Relaxed structures: Nb3Au2

Films of Nb3Au2 with (001) faces were cut to different thicknesses. Each has the bulk's composition, and bare surfaces. The in-plane lattice was held at the bulk's, and all atoms relaxed.

The (001) surface of Nb3Au2 (I4/mmm), 7.6 Å film, relaxed in PBEsol (Quantum ESPRESSO):
5
Lattice="3.3709 0 0 0 3.3709 0 0 0 19.0471" pbc="T T F"
Au 1.685 1.685 6.519
Nb 0 0 8.033
Nb 1.685 1.685 9.524
Nb 0 0 11.014
Au 1.685 1.685 12.529

The (001) surface of Nb3Au2 (I4/mmm), 15.1 Å film, relaxed in PBEsol (Quantum ESPRESSO):
10
Lattice="3.3709 0 0 0 3.3709 0 0 0 26.6206" pbc="T T F"
Au 1.685 1.685 6.518
Nb 0 0 8.034
Nb 1.685 1.685 9.518
Nb 0 0 11.039
Au 1.685 1.685 12.554
Au 0 0 14.067
Nb 1.685 1.685 15.582
Nb 0 0 17.103
Nb 1.685 1.685 18.586
Au 0 0 20.102

The (001) surface of Nb3Au2 (I4/mmm), 22.7 Å film, relaxed in PBEsol (Quantum ESPRESSO):
15
Lattice="3.3709 0 0 0 3.3709 0 0 0 34.1942" pbc="T T F"
Au 1.685 1.685 6.522
Nb 0 0 8.035
Nb 1.685 1.685 9.519
Nb 0 0 11.037
Au 1.685 1.685 12.553
Au 0 0 14.073
Nb 1.685 1.685 15.577
Nb 0 0 17.097
Nb 1.685 1.685 18.617
Au 0 0 20.121
Au 1.685 1.685 21.641
Nb 0 0 23.157
Nb 1.685 1.685 24.675
Nb 0 0 26.16
Au 1.685 1.685 27.672
